Cd2SnPbSb4 (I-4)

This crystal was built from CdSnSb2 (I-42d) by replacing 50% of the Sn by Pb in an ordered pattern.

Structure relaxed by r2SCAN in our DFT code. Also run on that structure: revTPSS (VASP). Relaxed separately: PBEsol (our DFT code) and the machine-learned potential MACE-MPA-0.

Computing times, on virtual CPUs of a shared AMD EPYC server
Method | k-points | One run
r2SCAN (our DFT code) | 8×8×8 | 2.1 min on 2 CPUs
PBEsol (our DFT code) | 8×8×8 | 2.9 min on 1 CPU
revTPSS (VASP) | 8×8×8 | not given
TASK (VASP) | 8×8×8 | not given
HSE06 (our DFT code) | 8×8×8 | 2.6 min on 16 CPUs
MACE-MPA-0 | n/a | under 1 s on 1 CPU
One run is the wall time to compute the 8-atom cell from scratch, at fixed geometry with those k-points, plus any analysis of its bands, orbitals and charges, which differs between methods.

The density of states is a broadened average over interpolated bands, and can be 20% or more from the value at the Fermi level itself.

Method | Formation energy (eV/atom) | Volume per atom (Å³) | Bulk modulus (GPa) | Density of states within 0.4 eV of E_F (states/eV per atom)
r2SCAN | −0.048 | 35.81 | n/a | 0.10
PBEsol | 0.062 | 35.01 | n/a | 0.15
MACE-MPA-0 | 0.019 | 36.53 | 39 | n/a
revTPSS | n/a | n/a | n/a | 0.14

It has no band gap in r2SCAN, and the states at the Fermi level are mainly Sb p.

At 0 K, r2SCAN finds no imaginary vibration at the zone centre.

The crystal is tetragonal (I-4). Its primitive cell in POSCAR format:
Cd2SnPbSb4
1.0
-3.301 3.301 6.5719
3.301 -3.301 6.5719
3.301 3.301 -6.5719
Cd Pb Sn Sb
2 1 1 4
Direct
0.75 0.25 0.5
0 0 0
0.25 0.75 0.5
0.5 0.5 0
0.6345 0.6213 0.5007
0.3787 0.8794 0.0132
0.1206 0.1338 0.4993
0.8662 0.3655 0.9868